Crystal record: AlZrZn2 (Amm2)

This crystal was modelled from MgZrZn2 (Amm2) by replacing Mg by Al.

Structure relaxed by PBEsol in a DFT program. Relaxed separately: the machine-learned potential PET-OMAD-S.

Computing times, on virtual CPUs of a shared AMD EPYC server
Method | k-points | One run
PBEsol | 8×12×12 | 58 s on 1 CPU
r2SCAN | 8×12×12 | 98 s on 1 CPU
HSE06 | 7×10×10 | 78 s on 4 CPUs
HSEsol | 7×10×10 | 68 s on 4 CPUs
PET-OMAD-S | n/a | under 1 s on 1 CPU
One run is the wall time to compute the 4-atom cell from scratch, at fixed geometry with those k-points, plus any analysis of its bands, orbitals and charges, which differs between methods.

The plasma energy is the unscreened one, from the bands' slopes on the Fermi surface, which was sampled on a fine grid of its own, and not on the k-mesh. It is not the plasmon's energy, which is shifted by transitions between bands. Among metals that have been measured, Drude fits to optical data mostly come within 10% of such values for simple and noble metals. They are up to about 40% lower for transition metals and their compounds, and lower still for strongly correlated ones. The mean over directions is a root mean square. The product ρλ of resistivity and mean free path follows from the Fermi surface alone, which was sampled on a fine grid of its own, and not on the k-mesh. It assumes one mean free path λ for all electrons, and gives neither ρ nor λ by itself. The smaller it is, the less resistivity a thin film's or wire's surfaces add. As a guide to real films it is rough: among metals that have been measured, fits to resistivity against thickness match it for some, and are larger for most, at times tenfold. The mean over directions is a harmonic one.

The crystal is orthorhombic, Amm2 (No. 38), with a = 4.135 Å, b = 2.967 Å, c = 10.809 Å. Its sites are Al 2a (0, 0, 0.9887); Zn 2a (0, 0, 0.7247), 2b (1/2, 0, 0.5968); Zr 2b (1/2, 0, 0.3401).

At 0 K, PBEsol finds almost no stiffness against one strain.

Property | PBEsol | PET-OMAD-S
Formation energy (eV/atom) | −0.195 | −0.200
Volume per atom (Å³) | 16.58 | 16.51
Drude plasma energy (mean over directions), in eV | 4.65 | n/a
Resistivity times mean free path, ρλ (mean over directions), in 10⁻¹⁶ Ω m² | 12.3 | n/a

It has no band gap in PBEsol, and the states at the Fermi level are mainly Zr d. It has none in HSE06 or HSEsol either.